Pb2SnS2Te (Immm)

The starting structure is that of PbS (Fm-3m), with 1/3 of the Pb replaced by Sn and 1/3 of the S replaced by Te in one ordered arrangement.

GPAW relaxed the cell in PBEsol, with GPAW's PBE PAW data sets, plane waves to 550 eV, Gaussian smearing of 0.02 eV. That geometry also served for mBJ (VASP). A copy was also relaxed with the machine-learned potential PET-OMat-S and PBE (VASP).

Computing times, on virtual CPUs of a shared server
Method | k-points | One run
PBEsol (GPAW) | 7×7×7 | 4.6 min on 2 CPUs
PBE (VASP) | 7×7×7 | not given
mBJ (VASP) | 7×7×7 | not given
PET-OMat-S | n/a | under 1 s on 1 CPU
One run is the wall time to compute the 6-atom cell from scratch, at fixed geometry with those k-points, plus any analysis of its bands, orbitals and charges, which differs between methods.

A machine-learned potential finds that this structure, once disturbed, distorts and gains at least 9 meV per atom. Spin-orbit coupling is left out of the properties listed below, though the crystal holds Pb and Te. The formation energy's elemental references include the S8 molecule.

Band gap (eV): PBEsol gives 0.00, mBJ gives 0.26, PBE gives 0.00
Formation energy (eV/atom): PBEsol gives −0.423, PET-OMat-S gives −0.428, PBE gives −0.424
Volume per atom (Å³): PBEsol gives 27.27, PET-OMat-S gives 28.98, PBE gives 28.87
Highest TO phonon at Γ (cm⁻¹): PET-OMat-S gives 177

It has no band gap in PBEsol.

The polar vibrations of monochalcogenides of Ge, Sn or Pb are sensitive to the pseudopotential, the basis and, with a narrow gap or none, the k-mesh. Under one functional, two programs can differ on them by tens of cm⁻¹, and even on whether the cell is stable, so a difference between methods needn't come from the functional. At 0 K, local-orbital LDA in the program CP2K finds it unstable against strain.

The crystal is orthorhombic (Immm). Its primitive cell in extended XYZ format, in Å:
6
Lattice="0 -4.2461 0 -6.0488 0 0 3.0244 2.1231 -6.3701" pbc="T T T"
S 0 -2.123 -4.381
S -3.024 0 -1.99
Sn -3.024 -2.123 0
Te 0 -2.123 0
Pb -3.024 -2.123 -4.025
Pb 0 0 -2.345

Sn has 4 S at 2.91 and 2 Te at 3.02 Å.